Relaxed structures: LaAl2

In LaAl2, every Al atom was replaced by Mg or Pt. Each began in the structure of LaAl2, and the atoms and the lattice relaxed within its symmetry.

LaAl2 (Fd-3m), relaxed in rSCAN (VASP):
{"group": "Fd-3m", "origin": 2, "cell": {"a": 8.127}, "sites": [["Al", "16d", 0, 0, 0.5], ["La", "8a", 0.125, 0.125, 0.125]]}

LaMg2 (Fd-3m), relaxed in rSCAN (VASP):
{"group": "Fd-3m", "origin": 2, "cell": {"a": 8.78}, "sites": [["La", "8a", 0.125, 0.125, 0.125], ["Mg", "16d", 0, 0, 0.5]]}

LaMg2 (Fd-3m), held on the lattice of LaAl2, relaxed in r2SCAN (VASP):
{"group": "Fd-3m", "origin": 2, "cell": {"a": 8.125}, "sites": [["La", "8a", 0.125, 0.125, 0.125], ["Mg", "16d", 0, 0, 0.5]]}
